Crystal record: BaSrCdCl6 (Imm2)

BaSrCdCl6 was derived from Ba2CaF6 (Immm) by replacing 50% of the Ba by Sr in an ordered pattern, then replacing Ca by Cd, then replacing F by Cl.

Method
We optimised the atoms and lattice with plane-wave r2SCAN, keeping the symmetry. For comparison we relaxed it with the hybrid HSE06 and PBEsol.

Computing times, on virtual CPUs of a shared AMD EPYC server
Method | k-points | One run
r2SCAN | 5×5×5 | 81 s on 1 CPU
PBEsol | 5×5×5 | 58 s on 1 CPU
r2SCAN+SOC | 5×5×5 | 77 s on 2 CPUs
RS-DDH+SOC | 3×3×3 | 2.6 min on 4 CPUs
HSE06 | 3×3×3 | 66 s on 1 CPU
One run is the wall time to compute the 9-atom cell from scratch, at fixed geometry with those k-points, plus any analysis of its bands, orbitals and charges, which differs between methods. One run of RS-DDH+SOC leaves out the run for its permittivity. Semilocal runs correct the energies, forces and stresses of HSE06 for a coarse k-mesh, and a single run's time leaves them out.

A machine-learned potential finds that this structure, once disturbed, distorts and gains at least 79 meV per atom. The HSE06 k-mesh is coarse, which can put its gap about 0.05 eV off.

Properties
Band gap (eV): r2SCAN gives 3.43, HSE06 gives 4.22, PBEsol gives 2.87
Formation energy (eV/atom): r2SCAN gives −2.289, HSE06 gives −2.129, PBEsol gives −2.028
Volume per atom (Å³): r2SCAN gives 28.15, HSE06 gives 28.37, PBEsol gives 27.08
Harmonic-mean electron mass (m_e): r2SCAN gives 0.770, HSE06 gives 0.693, PBEsol gives 0.664

In r2SCAN the gap is indirect; the valence edge is mainly Cl p. The hybrid RS-DDH+SOC in a DFT program disagrees on the band gap, giving 5.48 eV.

Stability
At 0 K, r2SCAN finds it unstable, with imaginary vibration at the zone centre (down to 55i cm⁻¹).

Structure
The crystal is orthorhombic (Imm2). Its primitive cell in extended XYZ format, in Å:
9
Lattice="-5.1011 0 0 0 6.993 0 2.5506 -3.4965 -7.1029" pbc="T T T"
Cl -2.551 5.397 -0.064
Cl -2.551 1.596 -0.064
Cl -2.551 -1.856 -4.87
Cl 0 5.241 -2.17
Cl -2.551 1.856 -4.87
Cl 0 1.752 -2.17
Cd 0 0 -0.025
Sr -2.551 3.497 -2.31
Ba 0 0 -4.766